Sr2Au2NiO2Se2 (I4/mmm)

Sr2Au2NiO2Se2 was derived from Sr2Ag2NiO2Se2 (I4/mmm) by replacing Ag by Au.

How was it computed?
We optimised the atoms and lattice with plane-wave PBEsol in our DFT code, keeping the symmetry. For comparison we relaxed it with the machine-learned potential PET-OMat-S, r2SCAN (our DFT code) and MS-PBEl (VASP).

Computing times, on virtual CPUs of a shared AMD EPYC server
Method | k-points | One run
PBEsol (our DFT code) | 8×8×8 | 2.1 min on 1 CPU
r2SCAN (our DFT code) | 8×8×8 | 98 s on 1 CPU
MS-PBEl (VASP) | 8×8×8 | not given
HSE06 (VASP) | 5×5×5 | not given
PET-OMat-S | n/a | under 1 s on 1 CPU
PBEsol+DMFT (w2dynamics) | 10×10×10 | not given
One run is the wall time to compute the 9-atom cell from scratch, at fixed geometry with those k-points, plus any analysis of its bands, orbitals and charges, which differs between methods. DMFT's k-points and times are for primitive cells, which can have fewer atoms, and one run covers its bands and all the iterations of its loop.

A machine-learned potential finds that this structure, once disturbed, distorts and gains at least 76 meV per atom. MS-PBEl is a meta-GGA “made simple”, meant for molecules on metals. The density of states is a broadened average over interpolated bands, and can be 20% or more from the value at the Fermi level itself. Bulk Sr2Au2NiO2Se2 was computed with parallel spins. At its relaxed geometry under PBEsol, one antiparallel start ends about 20 meV per magnetic atom higher, and no other order was tried.

What does the calculation predict?
Formation energy (eV/atom): PBEsol gives −1.195
Spin moment per atom (μB): PBEsol gives 0.04, r2SCAN gives 0.18, MS-PBEl gives 0.15
Volume per atom (Å³): PBEsol gives 17.19, PET-OMat-S gives 18.42
Density of states at E_F (states/eV per atom): PBEsol gives 0.59, r2SCAN gives 0.15, MS-PBEl gives 0.21
Highest phonon at Γ (cm⁻¹): PBEsol gives 419, PET-OMat-S gives 437

It has no band gap in PBEsol. The hybrid HSE06 in our DFT code has no result, as its electronic state failed the program's own checks. The hybrid HSEsol in our DFT code has no result, as its electronic state failed the program's own checks. Dynamical mean-field theory (PBEsol+DMFT in w2dynamics; U = 8.9 eV and J = 0.93 eV on Ni d; a static U of 8 eV on O p and 3 eV on Se p) describes the paramagnet at 600 K. Such results depend on U and J, and a gap is typically 0.6 eV off. The paramagnet is an insulator, whose states are 40% Ni d just below the gap and 18% just above. It has a gap of about 0.3 eV and unscreened d moments of up to 1.8 μB.

What is known of its stability?
At 0 K, PBEsol finds it unstable, with imaginary vibration at the zone centre (down to 54i cm⁻¹).

Where are the atoms?
The crystal is tetragonal, I4/mmm (No. 139), with a = 3.965 Å, c = 19.682 Å. Its sites are O 4c (0, 1/2, 0); Ni 2a (0, 0, 0); Se 4e (0, 0, 0.1496); Sr 4e (0, 0, 0.4166); Au 4d (0, 1/2, 1/4).